Relaxed structures: In5P3As2

Hydrostatic pressure was applied to In5P3As2. The atoms and the lattice relaxed at each pressure.

In5P3As2 (R3m), at 1.5 GPa, relaxed in PBEsol (Quantum ESPRESSO):
{"group": "R3m", "cell": {"a": 4.181, "c": 51.224}, "sites": [["As", "3a", 0, 0, 0.4501], ["As", "3a", 0, 0, 0.6494], ["In", "3a", 0, 0, 0.0008], ["In", "3a", 0, 0, 0.2], ["In", "3a", 0, 0, 0.3992], ["In", "3a", 0, 0, 0.5984], ["In", "3a", 0, 0, 0.8016], ["P", "3a", 0, 0, 0.0501], ["P", "3a", 0, 0, 0.2494], ["P", "3a", 0, 0, 0.8509]]}

In5P3As2 (R3m), at 3 GPa, relaxed in PBEsol (Quantum ESPRESSO):
{"group": "R3m", "cell": {"a": 4.152, "c": 50.875}, "sites": [["As", "3a", 0, 0, 0.3506], ["As", "3a", 0, 0, 0.5499], ["In", "3a", 0, 0, 0.1984], ["In", "3a", 0, 0, 0.4016], ["In", "3a", 0, 0, 0.6008], ["In", "3a", 0, 0, 0.8], ["In", "3a", 0, 0, 0.9992], ["P", "3a", 0, 0, 0.1491], ["P", "3a", 0, 0, 0.7506], ["P", "3a", 0, 0, 0.9498]]}

In5P3As2 (R3m), at 6 GPa, relaxed in PBEsol (Quantum ESPRESSO):
{"group": "R3m", "cell": {"a": 4.102, "c": 50.265}, "sites": [["As", "3a", 0, 0, 0.3507], ["As", "3a", 0, 0, 0.5499], ["In", "3a", 0, 0, 0.1983], ["In", "3a", 0, 0, 0.4016], ["In", "3a", 0, 0, 0.6008], ["In", "3a", 0, 0, 0.8], ["In", "3a", 0, 0, 0.9991], ["P", "3a", 0, 0, 0.149], ["P", "3a", 0, 0, 0.7506], ["P", "3a", 0, 0, 0.9498]]}
